Relaxed structures: HfZr2SnS8

In HfZr2SnS8, one S atom in 24 (site 1 of 8) was replaced by Cl, Br or Sb. All runs used one cell of 36 atoms, in which the atoms and the lattice relaxed.

HfZr2SnS8 (P3m1), relaxed in r2SCAN+D3(BJ):
{"group": "P3m1", "cell": {"a": 3.657, "c": 23.509}, "sites": [["Hf", "1a", 0, 0, 0.5009], ["S", "1b", "1/3", "2/3", 0.0607], ["S", "1b", "1/3", "2/3", 0.312], ["S", "1b", "1/3", "2/3", 0.5615], ["S", "1b", "1/3", "2/3", 0.8117], ["S", "1c", "2/3", "1/3", 0.1876], ["S", "1c", "2/3", "1/3", 0.4404], ["S", "1c", "2/3", "1/3", 0.6885], ["S", "1c", "2/3", "1/3", 0.9376], ["Sn", "1a", 0, 0, 0.2498], ["Zr", "1a", 0, 0, 0.7501], ["Zr", "1a", 0, 0, 0.9992]]}

HfZr2SnS8 (P3m1), relaxed in rVV10:
{"group": "P3m1", "cell": {"a": 3.702, "c": 23.385}, "sites": [["Hf", "1a", 0, 0, 0.4992], ["S", "1b", "1/3", "2/3", 0.0631], ["S", "1b", "1/3", "2/3", 0.3125], ["S", "1b", "1/3", "2/3", 0.5608], ["S", "1b", "1/3", "2/3", 0.8143], ["S", "1c", "2/3", "1/3", 0.1876], ["S", "1c", "2/3", "1/3", 0.4377], ["S", "1c", "2/3", "1/3", 0.6858], ["S", "1c", "2/3", "1/3", 0.9382], ["Sn", "1a", 0, 0, 0.7501], ["Zr", "1a", 0, 0, 0.0007], ["Zr", "1a", 0, 0, 0.25]]}

Cl substituting for S (site 1 of 8) in HfZr2SnS8 (P3m1), 1 in 24, relaxed in r2SCAN+D3(BJ):
{"group": "P31m", "cell": {"a": 6.351, "c": 23.519}, "sites": [["Cl", "1a", 0, 0, 0.1844], ["Hf", "3c", 0, 0.3332, 0.5015], ["S", "1a", 0, 0, 0.4411], ["S", "1a", 0, 0, 0.6885], ["S", "1a", 0, 0, 0.9369], ["S", "2b", "1/3", "2/3", 0.1868], ["S", "2b", "1/3", "2/3", 0.4408], ["S", "2b", "1/3", "2/3", 0.6885], ["S", "2b", "1/3", "2/3", 0.937], ["S", "3c", 0, 0.6662, 0.0599], ["S", "3c", 0, 0.6664, 0.5617], ["S", "3c", 0, 0.6667, 0.8112], ["S", "3c", 0, 0.681, 0.3129], ["Sn", "3c", 0, 0.3513, 0.2524], ["Zr", "3c", 0, 0.3333, 0.9982], ["Zr", "3c", 0, 0.3333, 0.7499]]}

Cl substituting for S (site 1 of 8) in HfZr2SnS8 (P3m1), 1 in 24, relaxed in rVV10:
{"group": "P31m", "cell": {"a": 6.428, "c": 23.432}, "sites": [["Cl", "1a", 0, 0, 0.1819], ["Hf", "3c", 0, 0.3332, 0.5015], ["S", "1a", 0, 0, 0.4404], ["S", "1a", 0, 0, 0.6876], ["S", "1a", 0, 0, 0.9361], ["S", "2b", "1/3", "2/3", 0.1848], ["S", "2b", "1/3", "2/3", 0.4399], ["S", "2b", "1/3", "2/3", 0.6876], ["S", "2b", "1/3", "2/3", 0.9361], ["S", "3c", 0, 0.666, 0.0605], ["S", "3c", 0, 0.6663, 0.5626], ["S", "3c", 0, 0.6667, 0.8118], ["S", "3c", 0, 0.6805, 0.3153], ["Sn", "3c", 0, 0.3511, 0.2526], ["Zr", "3c", 0, 0.3332, 0.9982], ["Zr", "3c", 0, 0.3333, 0.7498]]}

Br substituting for S (site 1 of 8) in HfZr2SnS8 (P3m1), 1 in 24, spin-polarized, relaxed in r2SCAN+D3(BJ):
{"group": "P31m", "cell": {"a": 6.358, "c": 23.671}, "sites": [["Br", "1a", 0, 0, 0.1791], ["Hf", "3c", 0, 0.3334, 0.5025], ["S", "1a", 0, 0, 0.4425], ["S", "1a", 0, 0, 0.6883], ["S", "1a", 0, 0, 0.9354], ["S", "2b", "1/3", "2/3", 0.1901], ["S", "2b", "1/3", "2/3", 0.4423], ["S", "2b", "1/3", "2/3", 0.6883], ["S", "2b", "1/3", "2/3", 0.9353], ["S", "3c", 0, 0.6661, 0.0574], ["S", "3c", 0, 0.6667, 0.5622], ["S", "3c", 0, 0.6667, 0.8102], ["S", "3c", 0, 0.6762, 0.3151], ["Sn", "3c", 0, 0.35, 0.2547], ["Zr", "3c", 0, 0.3333, 0.9961], ["Zr", "3c", 0, 0.3333, 0.7493]]}

Br substituting for S (site 1 of 8) in HfZr2SnS8 (P3m1), 1 in 24, spin-polarized, relaxed in rVV10:
{"group": "P31m", "cell": {"a": 6.435, "c": 23.58}, "sites": [["Br", "1a", 0, 0, 0.1767], ["Hf", "3c", 0, 0.3334, 0.5026], ["S", "1a", 0, 0, 0.4418], ["S", "1a", 0, 0, 0.6874], ["S", "1a", 0, 0, 0.9343], ["S", "2b", "1/3", "2/3", 0.1882], ["S", "2b", "1/3", "2/3", 0.4415], ["S", "2b", "1/3", "2/3", 0.6874], ["S", "2b", "1/3", "2/3", 0.9343], ["S", "3c", 0, 0.6658, 0.0578], ["S", "3c", 0, 0.6666, 0.5633], ["S", "3c", 0, 0.6667, 0.8108], ["S", "3c", 0, 0.6766, 0.3176], ["Sn", "3c", 0, 0.3503, 0.2552], ["Zr", "3c", 0, 0.3333, 0.9959], ["Zr", "3c", 0, "1/3", 0.7491]]}

Sb substituting for S (site 1 of 8) in HfZr2SnS8 (P3m1), 1 in 24, spin-polarized, relaxed in r2SCAN+D3(BJ):
{"group": "P31m", "cell": {"a": 6.348, "c": 23.862}, "sites": [["Hf", "3c", 0, 0.3335, 0.5036], ["S", "1a", 0, 0, 0.444], ["S", "1a", 0, 0, 0.6883], ["S", "1a", 0, 0, 0.9335], ["S", "2b", "1/3", "2/3", 0.1921], ["S", "2b", "1/3", "2/3", 0.4442], ["S", "2b", "1/3", "2/3", 0.6883], ["S", "2b", "1/3", "2/3", 0.9334], ["S", "3c", 0, 0.6609, 0.3182], ["S", "3c", 0, 0.6667, 0.8093], ["S", "3c", 0, 0.6667, 0.0546], ["S", "3c", 0, 0.6668, 0.5632], ["Sb", "1a", 0, 0, 0.1744], ["Sn", "3c", 0, 0.3355, 0.2564], ["Zr", "3c", 0, "1/3", 0.7487], ["Zr", "3c", 0, 0.3334, 0.9938]]}

Sb substituting for S (site 1 of 8) in HfZr2SnS8 (P3m1), 1 in 24, spin-polarized, relaxed in rVV10:
{"group": "P31m", "cell": {"a": 6.422, "c": 23.777}, "sites": [["Hf", "3c", 0, 0.3335, 0.5037], ["S", "1a", 0, 0, 0.4432], ["S", "1a", 0, 0, 0.6874], ["S", "1a", 0, 0, 0.9323], ["S", "2b", "1/3", "2/3", 0.19], ["S", "2b", "1/3", "2/3", 0.4435], ["S", "2b", "1/3", "2/3", 0.6874], ["S", "2b", "1/3", "2/3", 0.9324], ["S", "3c", 0, 0.6599, 0.3207], ["S", "3c", 0, 0.6667, 0.8099], ["S", "3c", 0, 0.6669, 0.5643], ["S", "3c", 0, 0.6671, 0.0552], ["Sb", "1a", 0, 0, 0.1723], ["Sn", "3c", 0, 0.3357, 0.257], ["Zr", "3c", 0, 0.3333, 0.7485], ["Zr", "3c", 0, 0.3334, 0.9934]]}
